Sc5FeAg4 (P4/mmm)

This crystal was built from Sc5NiAg4 (P4/mmm) by replacing Ni by Fe.

r2SCAN: meta-GGA DFT (our DFT code), gave the structure
PBEsol: plane-wave DFT (our DFT code), relaxed for itself
PET-OMat-S: machine-learned potential, relaxed for itself
MS1: meta-GGA DFT (VASP), relaxed for itself

Computing times, on virtual CPUs of a shared AMD EPYC server
Method | k-points | One run
r2SCAN (our DFT code) | 10×10×2 | 83 s on 1 CPU
PBEsol (our DFT code) | 10×10×2 | 40 s on 1 CPU
SCAN (VASP) | 10×10×2 | not given
MS1 (VASP) | 10×10×2 | not given
PET-OMat-S | n/a | under 1 s on 1 CPU
One run is the wall time to compute the 10-atom cell from scratch, at fixed geometry with those k-points, plus any analysis of its bands, orbitals and charges, which differs between methods.

The properties listed below are for a state with no moment on Fe. MS1 is a meta-GGA “made simple”, with one fitted parameter. The density of states is a broadened average over interpolated bands, and can be 20% or more from the value at the Fermi level itself.

The crystal is tetragonal (P4/mmm). Its primitive cell in POSCAR format:
Sc5FeAg4
1.0
3.2765 0 0
0 3.2765 0
0 0 17.5405
Sc Fe Ag
5 1 4
Direct
0 0 0
0 0 0.2077
0 0 0.7923
0 0 0.4165
0 0 0.5835
0.5 0.5 0.5
0.5 0.5 0.1021
0.5 0.5 0.8979
0.5 0.5 0.3115
0.5 0.5 0.6885

Formation energy (eV/atom): r2SCAN gives −0.201, PBEsol gives −0.267, PET-OMat-S gives −0.255, MS1 gives −0.338
Volume per atom (Å³): r2SCAN gives 18.83, PBEsol gives 18.27, PET-OMat-S gives 19.22, MS1 gives 19.00
Bulk modulus (GPa): r2SCAN gives 95, PBEsol gives 98, PET-OMat-S gives 84
Density of states at E_F (states/eV per atom): r2SCAN gives 0.71, PBEsol gives 0.86, MS1 gives 0.66
Shear modulus (GPa): r2SCAN gives 38, PBEsol gives 35, PET-OMat-S gives 33
Debye temperature from elasticity (K): r2SCAN gives 309, PBEsol gives 296, PET-OMat-S gives 288
Highest phonon at Γ (cm⁻¹): PBEsol gives 294, PET-OMat-S gives 292

It has no band gap in r2SCAN, and the states at the Fermi level are mainly Sc d.

At 0 K, PBEsol finds no imaginary vibration at the zone centre.